Relaxed structures: MnNiF4

Biaxial strain was applied to MnNiF4 in the (001) plane. Positive strain is tensile. Indices refer to the conventional cell of the ordered crystal (Cmmm). On the tetragonal axes of the simpler crystal in which Mn and Ni aren't told apart, (001) is of the type {001}. The atoms and the rest of the lattice relaxed, so that the only stress is the imposed one.

MnNiF4 (Cmmm), -2% biaxial strain in the (001) plane, spin-polarized, relaxed in PBEsol (VASP):
{"group": "Cmmm", "cell": {"a": 6.539, "b": 6.588, "c": 3.21}, "sites": [["F", "4h", 0.1919, 0, 0.5], ["F", "4i", 0, 0.2987, 0], ["Mn", "2c", 0, 0.5, 0.5], ["Ni", "2a", 0, 0, 0]]}

MnNiF4 (Cmmm), -1% biaxial strain in the (001) plane, spin-polarized, relaxed in PBEsol (VASP):
{"group": "Cmmm", "cell": {"a": 6.606, "b": 6.655, "c": 3.178}, "sites": [["F", "4h", 0.1924, 0, 0.5], ["F", "4i", 0, 0.2978, 0], ["Mn", "2c", 0, 0.5, 0.5], ["Ni", "2a", 0, 0, 0]]}

MnNiF4 (Cmmm), +1% biaxial strain in the (001) plane, spin-polarized, relaxed in PBEsol (VASP):
{"group": "Cmmm", "cell": {"a": 6.739, "b": 6.79, "c": 3.117}, "sites": [["F", "4h", 0.1934, 0, 0.5], ["F", "4i", 0, 0.2963, 0], ["Mn", "2c", 0, 0.5, 0.5], ["Ni", "2a", 0, 0, 0]]}

MnNiF4 (Cmmm), +2% biaxial strain in the (001) plane, spin-polarized, relaxed in PBEsol (VASP):
{"group": "Cmmm", "cell": {"a": 6.806, "b": 6.857, "c": 3.088}, "sites": [["F", "4h", 0.1937, 0, 0.5], ["F", "4i", 0, 0.2959, 0], ["Mn", "2c", 0, 0.5, 0.5], ["Ni", "2a", 0, 0, 0]]}

MnNiF4 (Cmmm), +2% biaxial strain in the (001) plane, other dimensions held, spin-polarized, relaxed in PBEsol (VASP):
{"group": "Cmmm", "cell": {"a": 6.806, "b": 6.857, "c": 3.147}, "sites": [["F", "4h", 0.1922, 0, 0.5], ["F", "4i", 0, 0.2974, 0], ["Mn", "2c", 0, 0.5, 0.5], ["Ni", "2a", 0, 0, 0]]}
